Relaxed structures: LiFeW2O8

In LiFeW2O8, one Fe atom in 4 was replaced by Ti, Ni or Sn. All runs used one cell of 48 atoms, in which the atoms and the lattice relaxed.

LiFeW2O8 (C2/c), spin-polarized, not the ground state, relaxed in r2SCAN:
{"group": "C2/c", "cell": {"a": 9.287, "b": 11.459, "c": 4.891, "beta": 90.51}, "sites": [["Fe", "4e", 0, 0.3348, 0.25], ["Li", "4e", 0, 0.1587, 0.75], ["O", "8f", 0.1202, 0.3186, 0.5869], ["O", "8f", 0.1222, 0.1938, 0.1053], ["O", "8f", 0.1362, 0.4403, 0.0742], ["O", "8f", 0.1456, 0.0483, 0.5554], ["W", "8f", 0.2468, 0.0919, 0.2449]]}

LiFeW2O8 (C2/c), spin-polarized, not the ground state, relaxed in PBEsol:
{"group": "C2/c", "cell": {"a": 9.272, "b": 11.437, "c": 4.887, "beta": 90.54}, "sites": [["Fe", "4e", 0, 0.3353, 0.25], ["Li", "4e", 0, 0.1611, 0.75], ["O", "8f", 0.1188, 0.3188, 0.5863], ["O", "8f", 0.1221, 0.194, 0.1063], ["O", "8f", 0.1359, 0.4404, 0.0752], ["O", "8f", 0.1458, 0.0485, 0.5583], ["W", "8f", 0.2471, 0.0913, 0.2455]]}

Ti substituting for Fe in LiFeW2O8 (C2/c), 1 in 4, spin-polarized, not the ground state, relaxed in r2SCAN:
{"group": "C2", "cell": {"a": 13.459, "b": 11.461, "c": 9.305, "beta": 133.24}, "sites": [["Fe", "2a", 0, 0.0404, 0], ["Fe", "4c", 0.2499, 0.7085, 0.2482], ["Li", "2a", 0, 0.5328, 0], ["Li", "2b", 0, 0.0386, 0.5], ["Li", "4c", 0.2485, 0.2169, 0.2456], ["O", "4c", 0.0692, 0.6814, 0.689], ["O", "4c", 0.0737, 0.1802, 0.1956], ["O", "4c", 0.0796, 0.1944, 0.7002], ["O", "4c", 0.0799, 0.6927, 0.2014], ["O", "4c", 0.0857, 0.4393, 0.7167], ["O", "4c", 0.0884, 0.9328, 0.2268], ["O", "4c", 0.0963, 0.9259, 0.7385], ["O", "4c", 0.0971, 0.4236, 0.2427], ["O", "4c", 0.1508, 0.3287, 0.0018], ["O", "4c", 0.1546, 0.8267, 0.5099], ["O", "4c", 0.1607, 0.8159, 0.0206], ["O", "4c", 0.1623, 0.3148, 0.5249], ["O", "4c", 0.1654, 0.5539, 0.5468], ["O", "4c", 0.1707, 0.0553, 0.0498], ["O", "4c", 0.1772, 0.5689, 0.0545], ["O", "4c", 0.1782, 0.0685, 0.5547], ["Ti", "2b", 0, 0.5385, 0.5], ["W", "4c", 0.0011, 0.7833, 0.7493], ["W", "4c", 0.0058, 0.2817, 0.2527], ["W", "4c", 0.2465, 0.9652, 0.5009], ["W", "4c", 0.2493, 0.9663, 0.9928]]}

Ti substituting for Fe in LiFeW2O8 (C2/c), 1 in 4, spin-polarized, not the ground state, relaxed in PBEsol:
{"group": "C2", "cell": {"a": 13.434, "b": 11.428, "c": 9.282, "beta": 133.19}, "sites": [["Fe", "2a", 0, 0.0414, 0], ["Fe", "4c", 0.2499, 0.2082, 0.7515], ["Li", "2a", 0, 0.535, 0], ["Li", "2b", 0, 0.04, 0.5], ["Li", "4c", 0.2481, 0.2153, 0.2455], ["O", "4c", 0.0681, 0.6808, 0.6879], ["O", "4c", 0.0729, 0.1799, 0.1949], ["O", "4c", 0.0802, 0.1948, 0.6989], ["O", "4c", 0.0806, 0.6929, 0.2004], ["O", "4c", 0.0853, 0.4391, 0.7169], ["O", "4c", 0.0872, 0.9329, 0.2253], ["O", "4c", 0.0953, 0.9254, 0.7379], ["O", "4c", 0.0963, 0.4238, 0.2419], ["O", "4c", 0.1521, 0.3284, 0.0033], ["O", "4c", 0.1555, 0.8264, 0.5106], ["O", "4c", 0.1617, 0.8154, 0.0226], ["O", "4c", 0.163, 0.3149, 0.5262], ["O", "4c", 0.1655, 0.5536, 0.5481], ["O", "4c", 0.1698, 0.0549, 0.051], ["O", "4c", 0.178, 0.5694, 0.0551], ["O", "4c", 0.1786, 0.0688, 0.5555], ["Ti", "2b", 0, 0.5396, 0.5], ["W", "4c", 0.0011, 0.7841, 0.7502], ["W", "4c", 0.0054, 0.2828, 0.2528], ["W", "4c", 0.2464, 0.9645, 0.5003], ["W", "4c", 0.2494, 0.9657, 0.9936]]}

Ni substituting for Fe in LiFeW2O8 (C2/c), 1 in 4, spin-polarized, not the ground state, relaxed in r2SCAN:
{"group": "C2", "cell": {"a": 13.349, "b": 11.448, "c": 9.247, "beta": 133.07}, "sites": [["Fe", "2a", 0, 0.0416, 0], ["Fe", "4c", 0.2482, 0.7085, 0.2482], ["Li", "2a", 0, 0.5326, 0], ["Li", "2b", 0, 0.0334, 0.5], ["Li", "4c", 0.2498, 0.7174, 0.7507], ["Ni", "2b", 0, 0.5459, 0.5], ["O", "4c", 0.0729, 0.681, 0.6937], ["O", "4c", 0.0741, 0.1814, 0.1962], ["O", "4c", 0.0805, 0.6941, 0.2013], ["O", "4c", 0.0818, 0.191, 0.7009], ["O", "4c", 0.0866, 0.434, 0.7229], ["O", "4c", 0.0896, 0.9358, 0.2241], ["O", "4c", 0.0973, 0.4226, 0.2422], ["O", "4c", 0.098, 0.9237, 0.7444], ["O", "4c", 0.1527, 0.3258, 0.0059], ["O", "4c", 0.1537, 0.8283, 0.5073], ["O", "4c", 0.1585, 0.5531, 0.5445], ["O", "4c", 0.1619, 0.3146, 0.5267], ["O", "4c", 0.1621, 0.8157, 0.0266], ["O", "4c", 0.1691, 0.0581, 0.0499], ["O", "4c", 0.1763, 0.5684, 0.0547], ["O", "4c", 0.1808, 0.0698, 0.5537], ["W", "4c", 0.0022, 0.2823, 0.251], ["W", "4c", 0.0036, 0.784, 0.7488], ["W", "4c", 0.2452, 0.4674, 0.9958], ["W", "4c", 0.2494, 0.4662, 0.4999]]}

Ni substituting for Fe in LiFeW2O8 (C2/c), 1 in 4, spin-polarized, not the ground state, relaxed in PBEsol:
{"group": "C2", "cell": {"a": 13.326, "b": 11.418, "c": 9.226, "beta": 133.01}, "sites": [["Fe", "2a", 0, 0.0415, 0], ["Fe", "4c", 0.2485, 0.7083, 0.2486], ["Li", "2a", 0, 0.5344, 0], ["Li", "2b", 0, 0.0348, 0.5], ["Li", "4c", 0.25, 0.7156, 0.7502], ["Ni", "2b", 0, 0.5472, 0.5], ["O", "4c", 0.0724, 0.6802, 0.6934], ["O", "4c", 0.073, 0.1812, 0.1952], ["O", "4c", 0.0814, 0.6945, 0.2002], ["O", "4c", 0.0825, 0.1915, 0.7], ["O", "4c", 0.0859, 0.4339, 0.7218], ["O", "4c", 0.0884, 0.936, 0.2227], ["O", "4c", 0.0965, 0.4225, 0.2411], ["O", "4c", 0.0971, 0.9234, 0.744], ["O", "4c", 0.1541, 0.3258, 0.007], ["O", "4c", 0.1545, 0.8279, 0.5079], ["O", "4c", 0.1592, 0.5536, 0.5453], ["O", "4c", 0.1628, 0.3148, 0.5281], ["O", "4c", 0.1629, 0.8152, 0.0281], ["O", "4c", 0.1679, 0.0573, 0.0511], ["O", "4c", 0.1769, 0.5687, 0.0548], ["O", "4c", 0.1806, 0.0701, 0.5546], ["W", "4c", 0.0021, 0.2834, 0.2515], ["W", "4c", 0.0034, 0.7845, 0.749], ["W", "4c", 0.2451, 0.4665, 0.9948], ["W", "4c", 0.2494, 0.4661, 0.5002]]}

Sn substituting for Fe in LiFeW2O8 (C2/c), 1 in 4, spin-polarized, not the ground state, relaxed in r2SCAN:
{"group": "C2", "cell": {"a": 13.498, "b": 11.471, "c": 9.359, "beta": 133.27}, "sites": [["Fe", "2a", 0, 0.041, 0], ["Fe", "4c", 0.2478, 0.2086, 0.7487], ["Li", "2a", 0, 0.5323, 0], ["Li", "2b", 0, 0.0357, 0.5], ["Li", "4c", 0.2441, 0.2212, 0.2429], ["O", "4c", 0.0716, 0.1813, 0.1937], ["O", "4c", 0.0725, 0.6835, 0.6951], ["O", "4c", 0.0797, 0.1924, 0.7012], ["O", "4c", 0.0807, 0.693, 0.201], ["O", "4c", 0.0867, 0.9322, 0.226], ["O", "4c", 0.0881, 0.4328, 0.7267], ["O", "4c", 0.0968, 0.9245, 0.7392], ["O", "4c", 0.0992, 0.4239, 0.2435], ["O", "4c", 0.1518, 0.3273, 0.0047], ["O", "4c", 0.1538, 0.8261, 0.5074], ["O", "4c", 0.1599, 0.8155, 0.0213], ["O", "4c", 0.1603, 0.3157, 0.5232], ["O", "4c", 0.171, 0.054, 0.0492], ["O", "4c", 0.1732, 0.5569, 0.551], ["O", "4c", 0.176, 0.0678, 0.554], ["O", "4c", 0.1778, 0.5691, 0.0566], ["Sn", "2b", 0, 0.5442, 0.5], ["W", "4c", 0.0014, 0.7848, 0.7541], ["W", "4c", 0.0034, 0.2822, 0.2514], ["W", "4c", 0.2452, 0.9642, 0.503], ["W", "4c", 0.2496, 0.9664, 0.9915]]}

Sn substituting for Fe in LiFeW2O8 (C2/c), 1 in 4, spin-polarized, not the ground state, relaxed in PBEsol:
{"group": "C2", "cell": {"a": 13.475, "b": 11.444, "c": 9.342, "beta": 133.21}, "sites": [["Fe", "2a", 0, 0.0421, 0], ["Fe", "4c", 0.2477, 0.2085, 0.7489], ["Li", "2a", 0, 0.5339, 0], ["Li", "2b", 0, 0.0376, 0.5], ["Li", "4c", 0.2436, 0.2194, 0.2425], ["O", "4c", 0.0706, 0.1809, 0.1926], ["O", "4c", 0.0728, 0.6838, 0.6959], ["O", "4c", 0.0801, 0.1927, 0.6998], ["O", "4c", 0.0814, 0.693, 0.1999], ["O", "4c", 0.0858, 0.9324, 0.2249], ["O", "4c", 0.0878, 0.4322, 0.7269], ["O", "4c", 0.0957, 0.9243, 0.7384], ["O", "4c", 0.0984, 0.4237, 0.2429], ["O", "4c", 0.1529, 0.3271, 0.0055], ["O", "4c", 0.1545, 0.8256, 0.508], ["O", "4c", 0.1609, 0.8153, 0.0232], ["O", "4c", 0.161, 0.3158, 0.5245], ["O", "4c", 0.1703, 0.0535, 0.0502], ["O", "4c", 0.1741, 0.5576, 0.5525], ["O", "4c", 0.1763, 0.068, 0.5549], ["O", "4c", 0.1788, 0.5695, 0.0575], ["Sn", "2b", 0, 0.5445, 0.5], ["W", "4c", 0.0012, 0.7856, 0.7551], ["W", "4c", 0.0033, 0.2829, 0.2519], ["W", "4c", 0.2451, 0.9635, 0.5026], ["W", "4c", 0.2492, 0.9657, 0.9915]]}
